Relaxed structures: NiSi

The outermost plane of Si on both faces of a (001) film of NiSi was replaced by Al or Ge. The film has 16 atoms in its cell. They relaxed, at the in-plane lattice that an earlier step gave it.

A (001) film of NiSi, about 11 Å thick, with Al for the outermost Si, relaxed in PBE (VASP):
16
Lattice="5.1897 0 0 0 3.3505 0 0 0 22.8967" pbc="T T F"
Al 4.286 2.513 6.425
Ni 2.656 0.838 6.945
Ni 0.127 0.838 7.676
Si 1.653 2.513 8.09
Si 3.55 0.838 9.084
Ni 5.161 2.513 9.714
Ni 2.561 2.513 10.366
Si 0.939 0.838 10.986
Si 4.251 2.513 11.911
Ni 2.629 0.838 12.53
Ni 0.029 0.838 13.183
Si 1.639 2.513 13.812
Si 3.536 0.838 14.806
Ni 5.063 2.513 15.221
Ni 2.534 2.513 15.952
Al 0.903 0.838 16.471

A (001) film of NiSi, about 11 Å thick, with Ge for the outermost Si, relaxed in PBE (VASP):
16
Lattice="5.1897 0 0 0 3.3505 0 0 0 22.8967" pbc="T T F"
Ge 4.272 2.513 6.193
Ni 2.665 0.838 6.972
Ni 0.053 0.838 7.602
Si 1.631 2.513 8.099
Si 3.54 0.838 9.088
Ni 5.153 2.513 9.712
Ni 2.555 2.513 10.374
Si 0.94 0.838 10.978
Si 4.249 2.513 11.919
Ni 2.635 0.838 12.522
Ni 0.037 0.838 13.184
Si 1.649 2.513 13.808
Si 3.558 0.838 14.798
Ni 5.136 2.513 15.295
Ni 2.525 2.513 15.924
Ge 0.918 0.838 16.704
